Relaxed structures: Fe4Pt4Ni

Films of Fe4Pt4Ni with (100) faces were cut to different thicknesses. Each has the bulk's composition, and bare surfaces. Indices refer to the conventional cell of the ordered crystal (I4/mmm). The in-plane lattice was held at the bulk's, and all atoms relaxed.

Fe4Pt4Ni (I4/mmm), spin-polarized, relaxed in r2SCAN:
{"group": "I4/mmm", "cell": {"a": 8.199, "c": 3.649}, "sites": [["Fe", "8i", 0, 0.3323, 0], ["Ni", "2a", 0, 0, 0], ["Pt", "8h", 0.1641, 0.1641, 0.5]]}

The (100) surface of Fe4Pt4Ni (I4/mmm), 4.0 Å film, spin-polarized, relaxed in PBEsol:
9
Lattice="8.0646 0 0 0 3.6361 0 0 0 15.666" pbc="T T F"
Pt 2.625 0 6.547
Pt 5.439 0 6.547
Fe 0 0 6.657
Fe 1.359 1.818 7.833
Ni 4.032 1.818 7.833
Fe 6.706 1.818 7.833
Fe 0 0 9.009
Pt 2.625 0 9.119
Pt 5.439 0 9.119

The (100) surface of Fe4Pt4Ni (I4/mmm), 4.0 Å film, spin-polarized, relaxed in r2SCAN:
9
Lattice="8.1993 0 0 0 3.6495 0 0 0 15.666" pbc="T T F"
Pt 2.669 0 6.545
Pt 5.53 0 6.545
Fe 0 0 6.632
Fe 1.366 1.825 7.833
Ni 4.1 1.825 7.833
Fe 6.834 1.825 7.833
Fe 0 0 9.034
Pt 2.669 0 9.121
Pt 5.53 0 9.121

The (100) surface of Fe4Pt4Ni (I4/mmm), 8.1 Å film, spin-polarized, relaxed in PBEsol:
18
Lattice="8.0646 0 0 0 3.6361 0 0 0 19.6982" pbc="T T F"
Pt 2.62 0 6.536
Pt 5.445 0 6.536
Fe 0 0 6.741
Fe 1.366 1.818 7.81
Ni 4.032 1.818 7.813
Fe 6.698 1.818 7.81
Fe 0 0 9.173
Pt 2.711 0 9.172
Pt 5.354 0 9.172
Pt 1.322 1.818 10.526
Fe 4.032 1.818 10.525
Pt 6.743 1.818 10.526
Ni 0 0 11.885
Fe 2.666 0 11.888
Fe 5.398 0 11.888
Fe 4.032 1.818 12.957
Pt 1.413 1.818 13.162
Pt 6.652 1.818 13.162

The (100) surface of Fe4Pt4Ni (I4/mmm), 8.1 Å film, spin-polarized, relaxed in r2SCAN:
18
Lattice="8.1993 0 0 0 3.6495 0 0 0 19.6982" pbc="T T F"
Pt 2.661 0 6.501
Pt 5.539 0 6.501
Fe 0 0 6.687
Fe 1.402 1.825 7.789
Ni 4.1 1.825 7.777
Fe 6.797 1.825 7.789
Fe 0 0 9.195
Pt 2.765 0 9.161
Pt 5.434 0 9.161
Pt 1.335 1.825 10.537
Fe 4.1 1.825 10.503
Pt 6.864 1.825 10.537
Ni 0 0 11.921
Fe 2.698 0 11.909
Fe 5.502 0 11.909
Fe 4.1 1.825 13.011
Pt 1.439 1.825 13.198
Pt 6.76 1.825 13.198

The (100) surface of Fe4Pt4Ni (I4/mmm), 12.1 Å film, spin-polarized, relaxed in PBEsol:
27
Lattice="8.0646 0 0 0 3.6361 0 0 0 23.7305" pbc="T T F"
Pt 2.623 0 6.539
Pt 5.441 0 6.539
Fe 0 0 6.744
Fe 1.364 1.818 7.8
Ni 4.032 1.818 7.822
Fe 6.7 1.818 7.8
Fe 0 0 9.172
Pt 2.706 0 9.177
Pt 5.358 0 9.177
Pt 1.329 1.818 10.532
Pt 6.735 1.818 10.532
Fe 4.032 1.818 10.551
Ni 0 0 11.865
Fe 2.721 0 11.865
Fe 5.344 0 11.865
Pt 1.329 1.818 13.198
Fe 4.032 1.818 13.179
Pt 6.735 1.818 13.198
Fe 0 0 14.559
Pt 2.706 0 14.554
Pt 5.358 0 14.554
Fe 1.364 1.818 15.93
Ni 4.032 1.818 15.908
Fe 6.7 1.818 15.93
Fe 0 0 16.986
Pt 2.623 0 17.191
Pt 5.441 0 17.191

The (100) surface of Fe4Pt4Ni (I4/mmm), 12.1 Å film, spin-polarized, relaxed in r2SCAN:
27
Lattice="8.1993 0 0 0 3.6495 0 0 0 23.7305" pbc="T T F"
Pt 2.664 0 6.47
Pt 5.535 0 6.47
Fe 0 0 6.637
Fe 1.4 1.825 7.747
Ni 4.1 1.825 7.749
Fe 6.8 1.825 7.747
Pt 2.763 0 9.127
Pt 5.437 0 9.127
Fe 0 0 9.151
Pt 1.341 1.825 10.514
Fe 4.1 1.825 10.493
Pt 6.858 1.825 10.514
Ni 0 0 11.865
Fe 2.717 0 11.865
Fe 5.482 0 11.865
Pt 1.341 1.825 13.216
Fe 4.1 1.825 13.238
Pt 6.858 1.825 13.216
Fe 0 0 14.579
Pt 2.763 0 14.603
Pt 5.437 0 14.603
Fe 1.4 1.825 15.984
Ni 4.1 1.825 15.982
Fe 6.8 1.825 15.984
Fe 0 0 17.094
Pt 2.664 0 17.26
Pt 5.535 0 17.26

The (100) surface of Fe4Pt4Ni (I4/mmm), 16.1 Å film, spin-polarized, relaxed in PBEsol:
36
Lattice="8.0646 0 0 0 3.6361 0 0 0 27.7628" pbc="T T F"
Pt 2.624 0 6.534
Pt 5.44 0 6.534
Fe 0 0 6.738
Fe 1.364 1.818 7.799
Ni 4.032 1.818 7.817
Fe 6.7 1.818 7.799
Fe 0 0 9.164
Pt 2.707 0 9.172
Pt 5.358 0 9.172
Pt 1.327 1.818 10.531
Fe 4.032 1.818 10.546
Pt 6.737 1.818 10.531
Ni 0 0 11.865
Fe 2.725 0 11.861
Fe 5.34 0 11.861
Pt 1.333 1.818 13.199
Fe 4.032 1.818 13.177
Pt 6.731 1.818 13.199
Fe 0 0 14.585
Pt 2.699 0 14.564
Pt 5.366 0 14.564
Fe 1.308 1.818 15.902
Ni 4.032 1.818 15.897
Fe 6.757 1.818 15.902
Fe 0 0 17.217
Pt 2.705 0 17.232
Pt 5.36 0 17.232
Pt 1.325 1.818 18.59
Fe 4.032 1.818 18.598
Pt 6.739 1.818 18.59
Ni 0 0 19.946
Fe 2.668 0 19.964
Fe 5.397 0 19.964
Fe 4.032 1.818 21.025
Pt 1.408 1.818 21.228
Pt 6.657 1.818 21.228

The (100) surface of Fe4Pt4Ni (I4/mmm), 16.1 Å film, spin-polarized, relaxed in r2SCAN:
36
Lattice="8.1993 0 0 0 3.6495 0 0 0 27.7628" pbc="T T F"
Pt 2.663 0 6.436
Pt 5.536 0 6.436
Fe 0 0 6.616
Fe 1.401 1.825 7.715
Ni 4.1 1.825 7.716
Fe 6.798 1.825 7.715
Fe 0 0 9.123
Pt 2.762 0 9.093
Pt 5.437 0 9.093
Pt 1.342 1.825 10.486
Fe 4.1 1.825 10.454
Pt 6.858 1.825 10.486
Ni 0 0 11.83
Fe 2.727 0 11.827
Fe 5.472 0 11.827
Pt 1.348 1.825 13.179
Fe 4.1 1.825 13.212
Pt 6.851 1.825 13.179
Fe 0 0 14.551
Pt 2.752 0 14.584
Pt 5.448 0 14.584
Fe 1.373 1.825 15.936
Ni 4.1 1.825 15.933
Fe 6.827 1.825 15.936
Fe 0 0 17.308
Pt 2.758 0 17.277
Pt 5.441 0 17.277
Fe 4.1 1.825 18.64
Pt 1.337 1.825 18.67
Pt 6.862 1.825 18.67
Ni 0 0 20.047
Fe 2.699 0 20.047
Fe 5.501 0 20.047
Fe 4.1 1.825 21.147
Pt 1.436 1.825 21.327
Pt 6.763 1.825 21.327
